Relaxed structures: BiAs7O12

In BiAs7O12, every Bi atom was replaced by In or Sb. Each began in the structure of BiAs7O12, and the atoms and the lattice relaxed within its symmetry.

InAs7O12 (P1), relaxed in r2SCAN+D3(BJ) (VASP):
20
Lattice="5.3017 -0.0504 -0.8208 -0.0429 8.0739 0.0733 -3.6503 0.1166 7.4492" pbc="T T T"
O 4.144 3.769 -0.437
O 1.492 4.276 0.024
As 4.541 5.43 0.306
O 3.165 0.808 0.631
O 0.521 1.292 1.115
As 1.747 7.887 1.261
O 3.22 5.505 1.546
As 2.004 4.139 1.689
O 0.525 5 2.315
As -0.82 1.645 2.419
O 2.098 8.024 2.988
O -0.472 0.218 3.399
As 2.422 6.592 4.067
O 0.828 3.083 4.522
O 0.997 6.84 5.097
As -0.04 0.254 5.163
As -0.507 3.896 5.329
O -1.463 2.42 5.523
O -1.58 7.532 5.831
In -3.087 2.675 6.779

SbAs7O12 (P1), relaxed in r2SCAN+D3(BJ) (VASP):
20
Lattice="5.2572 0.0115 -1.0683 0.0211 8.2892 -0.0326 -3.8871 -0.0192 7.843" pbc="T T T"
O 1.478 4.071 -0.173
As 4.118 5.617 0.243
O 2.815 1.153 0.868
O 0.157 0.699 1.224
As 1.717 8.058 1.278
As 1.657 3.979 1.595
O 3.215 4.885 1.645
O 0.515 5.365 1.964
As -0.794 1.471 2.576
O 1.918 8.22 3.064
O -0.724 0.048 3.672
As 2.28 6.787 4.1
O 0.994 3.626 4.517
O -1.472 2.919 5.254
As -0.419 4.382 5.276
O 1 7.093 5.321
As -0.217 0.176 5.403
O -1.604 7.586 6.052
Sb -2.91 2.516 6.545
O 0.187 4.165 6.998
